Relaxed structures: Ta7Cr

One point defect at a time was put into Ta7Cr: Ta vacancy (site 1 of 3); B interstitial. The perfect cell has 32 atoms. Its lattice was held, and the atoms relaxed.

Ta7Cr (R-3m), relaxed in r2SCAN:
{"group": "R-3m", "cell": {"a": 9.172, "c": 11.379}, "sites": [["Cr", "6c", 0, 0, 0.3747], ["Ta", "6c", 0, 0, 0.1288], ["Ta", "18h", 0.0095, 0.5047, 0.3739], ["Ta", "18h", 0.0098, 0.5049, 0.1234]]}

Ta7Cr (R-3m), relaxed in PBEsol:
{"group": "R-3m", "cell": {"a": 9.112, "c": 11.29}, "sites": [["Cr", "6c", 0, 0, 0.3753], ["Ta", "6c", 0, 0, 0.1287], ["Ta", "18h", 0.0081, 0.5041, 0.374], ["Ta", "18h", 0.0087, 0.5043, 0.1236]]}

Ta7Cr (R-3m), relaxed in r2SCAN+rVV10:
{"group": "R-3m", "cell": {"a": 9.144, "c": 11.348}, "sites": [["Cr", "6c", 0, 0, 0.375], ["Ta", "6c", 0, 0, 0.1287], ["Ta", "18h", 0.0093, 0.5046, 0.3739], ["Ta", "18h", 0.0096, 0.5048, 0.1234]]}

A neutral Ta vacancy (site 1 of 3) in Ta7Cr (R-3m), 32-atom cell, relaxed in r2SCAN:
{"group": "R3m", "cell": {"a": 9.172, "c": 22.757}, "sites": [["Cr", "3a", 0, 0, 0.1891], ["Cr", "3a", 0, 0, 0.311], ["Cr", "3a", 0, 0, 0.6856], ["Cr", "3a", 0, 0, 0.8098], ["Ta", "3a", 0, 0, 0.0559], ["Ta", "3a", 0, 0, 0.4377], ["Ta", "3a", 0, 0, 0.5688], ["Ta", "9b", 0.0055, 0.5028, 0.4374], ["Ta", "9b", 0.0134, 0.5067, 0.9386], ["Ta", "9b", 0.0167, 0.5084, 0.5645], ["Ta", "9b", 0.0172, 0.5086, 0.8153], ["Ta", "9b", 0.168, 0.336, 0.5183], ["Ta", "9b", 0.1726, 0.3453, 0.644], ["Ta", "9b", 0.1751, 0.3501, 0.3939], ["Ta", "9b", 0.1763, 0.3527, 0.0234]]}

A neutral Ta vacancy (site 1 of 3) in Ta7Cr (R-3m), 32-atom cell, relaxed in PBEsol:
{"group": "R3m", "cell": {"a": 9.112, "c": 22.581}, "sites": [["Cr", "3a", 0, 0, 0.1886], ["Cr", "3a", 0, 0, 0.311], ["Cr", "3a", 0, 0, 0.6882], ["Cr", "3a", 0, 0, 0.8071], ["Ta", "3a", 0, 0, 0.0563], ["Ta", "3a", 0, 0, 0.4381], ["Ta", "3a", 0, 0, 0.5691], ["Ta", "9b", 0.0052, 0.5026, 0.4374], ["Ta", "9b", 0.0114, 0.5057, 0.9385], ["Ta", "9b", 0.0137, 0.5068, 0.5641], ["Ta", "9b", 0.0157, 0.5078, 0.8152], ["Ta", "9b", 0.1678, 0.3356, 0.5185], ["Ta", "9b", 0.1727, 0.3455, 0.6442], ["Ta", "9b", 0.1736, 0.3473, 0.3944], ["Ta", "9b", 0.1753, 0.3506, 0.0229]]}

A neutral Ta vacancy (site 1 of 3) in Ta7Cr (R-3m), 32-atom cell, relaxed in r2SCAN+rVV10:
{"group": "R3m", "cell": {"a": 9.144, "c": 22.695}, "sites": [["Cr", "3a", 0, 0, 0.19], ["Cr", "3a", 0, 0, 0.3143], ["Cr", "3a", 0, 0, 0.6892], ["Cr", "3a", 0, 0, 0.8108], ["Ta", "3a", 0, 0, 0.4313], ["Ta", "3a", 0, 0, 0.5623], ["Ta", "3a", 0, 0, 0.944], ["Ta", "9b", 0.0023, 0.5011, 0.8151], ["Ta", "9b", 0.012, 0.506, 0.6893], ["Ta", "9b", 0.0168, 0.5084, 0.9395], ["Ta", "9b", 0.0191, 0.5095, 0.31], ["Ta", "9b", 0.1694, 0.3389, 0.8959], ["Ta", "9b", 0.1733, 0.3465, 0.3949], ["Ta", "9b", 0.1752, 0.3504, 0.518], ["Ta", "9b", 0.1756, 0.3512, 0.7687]]}

A neutral B interstitial in Ta7Cr (R-3m), 32-atom cell, relaxed in r2SCAN:
33
Lattice="-9.172 0 0 4.586 -7.9432 0 0 5.2954 7.5857" pbc="T T T"
Ta -2.237 -6.571 0.445
Ta 2.237 -6.571 0.445
B 0 -6.463 0.355
Cr -4.586 -2.705 0.44
Ta 0 -2.597 0.411
Ta -2.34 -3.905 1.355
Ta 2.34 -3.905 1.355
Ta -4.586 -0.333 1.502
Ta 0 0.048 1.492
Ta 0 -5.301 2.272
Ta -4.586 -5.166 2.368
Ta -6.875 -1.371 2.414
Ta -2.297 -1.371 2.414
Cr -4.586 -2.652 3.336
Ta 0 -2.557 3.3
Ta -6.935 1.321 3.305
Ta -2.237 1.321 3.305
Ta -2.331 -3.895 4.228
Ta 2.331 -3.895 4.228
Cr 0 0.084 4.244
Ta -4.586 -0.075 4.284
Ta -2.223 -1.244 5.207
Ta 2.223 -1.244 5.207
Ta -4.586 2.65 5.214
Ta 0 2.68 5.154
Ta -4.586 -2.59 6.137
Ta -6.903 1.388 6.112
Ta -2.269 1.388 6.112
Ta 0 -2.568 6.16
Cr 0 0.346 6.755
Ta -4.586 0.122 7.118
Ta -6.826 3.986 7.106
Ta -2.346 3.986 7.106

A neutral B interstitial in Ta7Cr (R-3m), 32-atom cell, relaxed in PBEsol:
33
Lattice="-9.1121 0 0 4.5561 -7.8914 0 0 5.2609 7.5269" pbc="T T T"
Ta -2.226 -6.528 0.442
Ta 2.226 -6.528 0.442
B 0 -6.425 0.361
Cr -4.556 -2.688 0.438
Ta 0 -2.581 0.406
Ta -2.319 -3.882 1.35
Ta 2.319 -3.882 1.35
Ta -4.556 -0.332 1.508
Ta 0 0.042 1.465
Ta 0 -5.263 2.265
Ta -4.556 -5.149 2.339
Ta -6.842 -1.354 2.39
Ta -2.27 -1.354 2.39
Cr -4.556 -2.642 3.31
Ta 0 -2.544 3.277
Ta -6.883 1.315 3.278
Ta -2.229 1.315 3.278
Ta -2.305 -3.876 4.194
Ta 2.305 -3.876 4.194
Cr 0 0.085 4.21
Ta -4.556 -0.056 4.254
Ta 0 2.678 5.104
Ta -2.216 -1.24 5.163
Ta 2.216 -1.24 5.163
Ta -4.556 2.639 5.184
Ta -4.556 -2.57 6.085
Ta 0 -2.551 6.116
Ta -6.857 1.378 6.065
Ta -2.255 1.378 6.065
Cr 0 0.345 6.704
Ta -4.556 0.11 7.057
Ta -6.789 3.964 7.05
Ta -2.323 3.964 7.05

A neutral B interstitial in Ta7Cr (R-3m), 32-atom cell, relaxed in r2SCAN+rVV10:
33
Lattice="-9.1438 0 0 4.5719 -7.9188 0 0 5.2792 7.5651" pbc="T T T"
Ta -2.233 -6.552 0.444
Ta 2.233 -6.552 0.444
B 0 -6.442 0.355
Cr -4.572 -2.696 0.441
Ta 0 -2.59 0.41
Ta -2.332 -3.894 1.352
Ta 2.332 -3.894 1.352
Ta -4.572 -0.331 1.501
Ta 0 0.047 1.485
Ta 0 -5.283 2.27
Ta -4.572 -5.152 2.36
Ta -6.855 -1.365 2.406
Ta -2.289 -1.365 2.406
Cr -4.572 -2.644 3.324
Ta 0 -2.55 3.292
Ta -6.912 1.317 3.295
Ta -2.232 1.317 3.295
Ta -2.323 -3.884 4.216
Ta 2.323 -3.884 4.216
Cr 0 0.083 4.231
Ta -4.572 -0.072 4.272
Ta 0 2.672 5.139
Ta -2.217 -1.24 5.193
Ta 2.217 -1.24 5.193
Ta -4.572 2.644 5.201
Ta -4.572 -2.583 6.12
Ta 0 -2.561 6.143
Ta -6.881 1.383 6.096
Ta -2.263 1.383 6.096
Cr 0 0.347 6.737
Ta -4.572 0.119 7.097
Ta -6.805 3.974 7.087
Ta -2.339 3.974 7.087
